Trigonal FeCoF6 from first principles

FeCoF6 was modelled from CrNiF6 (R-3) by replacing Ni by Co, then replacing Cr by Fe.

Method
Our DFT code relaxed the cell in r2SCAN, with our DFT code's soft PAW datasets, plane waves to 500 eV, Gaussian smearing of 0.1 eV. That geometry also served for the hybrid HSE06 (our DFT code). A copy was also relaxed with PBEsol (our DFT code).

Computing times, on virtual CPUs of a shared AMD EPYC server
Method | k-points | One run
r2SCAN (our DFT code) | 9×9×9 | 2 min on 1 CPU
r2SCAN (VASP) | 9×9×9 | not given
PBEsol (our DFT code) | 9×9×9 | 87 s on 1 CPU
r2SCAN+rVV10 (our DFT code) | 9×9×9 | 62 s on 1 CPU
HISS (our DFT code) | 5×5×5 | 61 s on 2 CPUs
HSE06 (our DFT code) | 9×9×9 | 39 s on 16 CPUs
HSE06 (VASP) | 5×5×5 | not given
PBEsol+DMFT (w2dynamics) | 8×8×8 | not given
One run is the wall time to compute the 8-atom cell from scratch, at fixed geometry with those k-points, plus any analysis of its bands, orbitals and charges, which differs between methods. DMFT's k-points and times are for primitive cells, which can have fewer atoms, and one run covers its bands and all the iterations of its loop.

The density of states is a broadened average over interpolated bands, and can be 20% or more from the value at the Fermi level itself. Bulk FeCoF6 was computed with one antiparallel order, which can lower its symmetry. At its relaxed geometry under PBEsol, the parallel order ends about 200 meV per magnetic atom higher, and no other order was tried.

Properties
Band gap (eV): r2SCAN gives 0.85, HSE06 gives 3.88, PBEsol gives 0.00
Formation energy (eV/atom): r2SCAN gives −2.388, PBEsol gives −1.936
Spin moment per atom (μB): r2SCAN gives 0.12, HSE06 gives 0.12, PBEsol gives 0.12
Volume per atom (Å³): r2SCAN gives 12.46, PBEsol gives 12.51
Bulk modulus (GPa): PBEsol gives 21
Density of states at E_F (states/eV per atom): PBEsol gives 0.91

In r2SCAN the valence edge is mainly Co d and F p; the conduction edge is mainly Co d. The hybrid HISS in our DFT code disagrees on the band gap, giving 5.01 eV. Dynamical mean-field theory (PBEsol+DMFT in w2dynamics; U = 8.1 eV and J = 0.88 eV on Co d; U = 7.2 eV and J = 0.82 eV on Fe d; a static U of 12 eV on F p) describes the paramagnet at 600 K. Such results depend on U and J, and a gap is typically 0.6 eV off. The paramagnet is an insulator, whose states are 63% Fe and Co d just below the gap and 98% just above. It has a gap of about 4.7 eV and unscreened d moments of up to 4.8 μB.

Stability
At 0 K, PBEsol finds no imaginary vibration at the zone centre.

Structure
data_FeCoF6
_symmetry_space_group_name_H-M 'R-3'
_symmetry_Int_Tables_number 148
_cell_length_a 5.131
_cell_length_b 5.131
_cell_length_c 13.116
_cell_angle_alpha 90
_cell_angle_beta 90
_cell_angle_gamma 120
loop_
_atom_site_label
_atom_site_fract_x
_atom_site_fract_y
_atom_site_fract_z
F1 0.0013 0.3985 0.2512
Fe1 0 0 0.5
Co1 0 0 0